Relaxed structures: Na2CuC2O6

In Na2CuC2O6, one Na atom in 8 was replaced by Li, Hg or Pb. All runs used one cell of 44 atoms, in which the atoms and the lattice relaxed.

Na2CuC2O6 (P21/c), spin-polarized, relaxed in r2SCAN:
{"group": "P2_1/c", "cell": {"a": 5.636, "b": 8.074, "c": 6.151, "beta": 115.21}, "sites": [["C", "4e", 0.1933, 0.732, 0.8697], ["Cu", "2a", 0, 0, 0], ["Na", "4e", 0.3632, 0.0923, 0.684], ["O", "4e", 0.0214, 0.2226, 0.1193], ["O", "4e", 0.2141, 0.5752, 0.8266], ["O", "4e", 0.3776, 0.6681, 0.4031]]}

Li substituting for Na in Na2CuC2O6 (P21/c), 1 in 8, spin-polarized, relaxed in r2SCAN:
44
Lattice="2.9189 -0.0052 5.5913 0.0001 8.0625 -0.0076 -8.2085 -0.0056 5.5014" pbc="T T T"
O -0.06 6.186 0.64
O 0.318 0.561 1.837
C 0.11 1.833 2.09
O -1.126 2.216 2.135
O 1.068 2.616 2.306
Cu -1.292 4.011 2.783
O -3.692 5.376 3.268
O -1.503 5.808 3.446
C -2.741 6.176 3.479
O -2.975 7.443 3.718
Na -5.377 7.338 3.752
Na 0.214 7.325 3.823
Na -4.215 3.285 4.506
O -6.622 3.458 4.549
Na 1.413 3.283 4.555
O -0.993 3.404 4.614
C -1.233 2.138 4.847
C -6.801 2.189 4.806
O -2.475 1.781 4.899
O -0.291 1.323 5.037
O -5.821 1.412 4.986
Cu -8.161 8.024 5.505
Cu -2.676 8.041 5.541
O -5.106 6.695 6.051
O 0.69 6.709 6.104
C -4.157 5.879 6.24
O -2.916 6.229 6.186
C 1.603 5.858 6.301
O -4.431 4.625 6.485
O 1.312 4.612 6.547
Na -1.1 4.763 6.577
Li -6.566 5.116 6.596
Na 0.086 0.713 7.322
Na -5.518 0.768 7.287
O -2.33 0.578 7.365
C -2.548 1.85 7.601
O -3.784 2.223 7.658
O -1.592 2.648 7.786
Cu -4.008 4.012 8.3
O -6.359 5.444 8.66
O -4.169 5.814 8.935
C -5.396 6.211 8.957
O -5.608 7.459 9.268
O -5.105 1.768 10.471

Li substituting for Na in Na2CuC2O6 (P21/c), 1 in 8, spin-polarized, relaxed in PBEsol:
44
Lattice="2.9433 -0.0045 5.6081 0.0025 8.0714 -0.0079 -8.2618 -0.0083 5.51" pbc="T T T"
O -0.064 6.2 0.641
O 0.316 0.558 1.837
C 0.115 1.834 2.099
O -1.124 2.222 2.145
O 1.081 2.608 2.327
Cu -1.297 4.015 2.791
O -3.716 5.384 3.273
O -1.517 5.81 3.45
C -2.759 6.181 3.488
O -2.99 7.452 3.732
Na -5.414 7.34 3.766
Na 0.218 7.33 3.839
Na -4.238 3.283 4.506
O -6.666 3.456 4.54
Na 1.428 3.277 4.568
O -1.004 3.411 4.622
C -6.841 2.185 4.806
O -2.481 1.776 4.915
C -1.236 2.139 4.858
O -5.854 1.412 4.99
O -0.284 1.331 5.051
Cu -8.21 8.031 5.515
Cu -2.69 8.047 5.552
O -5.146 6.69 6.068
O 0.698 6.709 6.119
O -2.942 6.239 6.194
C -4.184 5.882 6.256
C 1.621 5.866 6.322
O -4.45 4.622 6.504
O 1.337 4.614 6.573
Na -1.105 4.769 6.603
Li -6.603 5.169 6.631
Na 0.097 0.717 7.334
Na -5.55 0.774 7.294
O -2.344 0.572 7.374
C -2.558 1.849 7.614
O -3.797 2.225 7.674
O -1.594 2.642 7.803
Cu -4.029 4.013 8.314
O -6.398 5.463 8.658
O -4.198 5.812 8.953
C -5.426 6.218 8.972
O -5.634 7.469 9.297
O -5.124 1.764 10.5

Hg substituting for Na in Na2CuC2O6 (P21/c), 1 in 8, spin-polarized, relaxed in r2SCAN:
44
Lattice="2.9432 -0.0137 5.6532 -0.0212 8.1379 -0.0079 -8.2181 0.0172 5.5304" pbc="T T T"
Cu 0.007 0.021 0.013
O -0.158 6.308 0.656
O 0.34 0.608 1.893
C 0.133 1.869 2.1
O -1.074 2.302 2.116
O 1.142 2.644 2.296
Cu -1.309 4.089 2.826
O -3.695 5.444 3.279
O -1.513 5.904 3.468
C -2.755 6.261 3.495
O -3.008 7.521 3.737
Na -5.407 7.42 3.751
Na 0.203 7.426 3.894
Na -4.143 3.325 4.479
Na 1.383 3.278 4.644
O -6.534 3.495 4.599
O -1.004 3.449 4.679
C -6.778 2.21 4.826
O -2.45 1.786 4.916
C -1.217 2.178 4.892
O -5.822 1.405 4.973
O -0.254 1.379 5.077
Cu -2.672 8.122 5.571
O -5.081 6.811 6.085
O -2.908 6.29 6.215
O 0.623 6.793 6.189
C -4.154 5.97 6.258
C 1.517 5.928 6.363
O -4.437 4.705 6.483
O 1.266 4.682 6.579
Hg -6.835 4.748 6.651
Na -1.136 4.793 6.657
Na -5.469 0.745 7.321
O -2.326 0.593 7.41
Na 0.101 0.767 7.413
C -2.532 1.866 7.651
O -3.759 2.263 7.704
O -1.56 2.65 7.844
Cu -3.97 4.056 8.371
O -6.381 5.464 8.959
O -4.177 5.877 8.989
C -5.396 6.276 9.087
O -5.612 7.533 9.314
O -5.069 1.852 10.55

Hg substituting for Na in Na2CuC2O6 (P21/c), 1 in 8, spin-polarized, relaxed in PBEsol (doubtful):
44
Lattice="2.9664 -0.0157 5.6643 -0.0301 8.1303 -0.0063 -8.2519 0.0273 5.5251" pbc="T T T"
O -0.146 6.299 0.671
O 0.359 0.612 1.892
C 0.146 1.877 2.089
O -1.065 2.306 2.126
O 1.164 2.656 2.264
Cu -1.304 4.092 2.829
O -3.723 5.437 3.272
O -1.534 5.898 3.476
C -2.781 6.255 3.496
O -3.036 7.519 3.737
Na -5.445 7.418 3.754
Na 0.195 7.421 3.909
Na -4.165 3.32 4.467
Na 1.412 3.271 4.644
O -6.576 3.514 4.598
O -0.986 3.454 4.671
C -6.805 2.222 4.825
O -2.443 1.792 4.914
C -1.206 2.179 4.889
O -5.837 1.425 4.962
O -0.239 1.381 5.081
Cu -8.222 0.037 5.536
Cu -2.695 8.118 5.571
O -5.142 6.793 6.091
O -2.954 6.284 6.215
O 0.652 6.785 6.201
C -4.202 5.961 6.267
C 1.547 5.918 6.386
O -4.482 4.689 6.504
O 1.291 4.669 6.608
Hg -6.869 4.755 6.669
Na -1.141 4.795 6.665
Na -5.474 0.753 7.308
O -2.345 0.594 7.411
Na 0.112 0.774 7.412
C -2.538 1.871 7.656
O -3.768 2.276 7.725
O -1.556 2.65 7.84
Cu -3.989 4.065 8.378
O -6.419 5.469 8.959
O -4.204 5.875 8.991
C -5.426 6.276 9.093
O -5.639 7.536 9.331
O -5.074 1.849 10.574

Pb substituting for Na in Na2CuC2O6 (P21/c), 1 in 8, spin-polarized, relaxed in r2SCAN:
44
Lattice="2.945 -0.0101 5.573 -0.0232 8.2754 -0.0014 -8.341 0.0238 5.5155" pbc="T T T"
O -0.382 6.632 0.717
O 0.317 0.7 1.863
O -1.1 2.396 2.044
C 0.111 1.959 2.083
O 1.102 2.729 2.331
Cu -1.37 4.182 2.783
O -3.774 5.534 3.308
O -1.589 5.987 3.482
C -2.828 6.352 3.504
Na -5.475 7.504 3.7
O -3.078 7.618 3.721
Na 0.134 7.57 3.81
Na -4.075 3.396 4.434
O -6.406 3.354 4.537
Na 1.334 3.306 4.646
O -1.072 3.493 4.627
O -2.467 1.78 4.801
C -6.814 2.128 4.767
C -1.247 2.212 4.817
O -5.984 1.205 4.975
O -0.264 1.442 5.014
Cu -2.715 8.278 5.529
Cu 2.895 0.1 5.552
O -5.168 6.835 6.114
O 0.351 6.85 6.097
C -4.166 6.065 6.28
C 1.359 6.127 6.289
O -2.957 6.481 6.257
O -4.366 4.786 6.478
O 1.259 4.84 6.49
Pb -6.921 4.924 6.479
Na -1.198 4.904 6.563
O -2.344 0.649 7.34
Na -5.582 0.79 7.312
Na 0.059 0.812 7.356
C -2.579 1.923 7.548
O -3.812 2.302 7.563
O -1.62 2.724 7.742
Cu -3.997 4.097 8.339
O -6.489 5.569 8.845
O -4.296 5.903 9.143
C -5.504 6.359 9.067
O -5.712 7.628 9.218
O -5.146 1.921 10.378

Pb substituting for Na in Na2CuC2O6 (P21/c), 1 in 8, spin-polarized, relaxed in PBEsol:
44
Lattice="2.9794 -0.0121 5.5986 -0.0253 8.258 -0.0035 -8.368 0.0244 5.5036" pbc="T T T"
O -0.363 6.608 0.715
O 0.329 0.69 1.86
C 0.125 1.952 2.084
O -1.09 2.392 2.051
O 1.123 2.721 2.33
Cu -1.354 4.174 2.786
O -3.786 5.525 3.301
O -1.59 5.976 3.469
C -2.834 6.341 3.497
Na -5.494 7.493 3.71
O -3.081 7.611 3.718
Na 0.138 7.557 3.836
Na -4.107 3.38 4.42
O -6.465 3.384 4.524
Na 1.371 3.296 4.648
O -1.055 3.498 4.623
O -2.464 1.789 4.82
C -6.84 2.14 4.756
C -1.238 2.214 4.823
O -5.975 1.244 4.967
O -0.251 1.441 5.02
Cu -2.697 0.006 5.534
Cu 2.939 0.084 5.577
O -5.197 6.809 6.121
O 0.395 6.824 6.113
O -2.973 6.464 6.245
C -4.185 6.045 6.286
C 1.407 6.1 6.313
O -4.38 4.761 6.499
O 1.304 4.811 6.519
Pb -6.938 4.909 6.508
Na -1.182 4.897 6.584
O -2.349 0.641 7.349
Na -5.582 0.787 7.305
Na 0.08 0.807 7.353
C -2.574 1.918 7.567
O -3.81 2.304 7.602
O -1.605 2.714 7.757
Cu -4.004 4.098 8.348
O -6.494 5.539 8.851
O -4.293 5.89 9.138
C -5.509 6.339 9.072
O -5.728 7.607 9.231
O -5.134 1.895 10.391
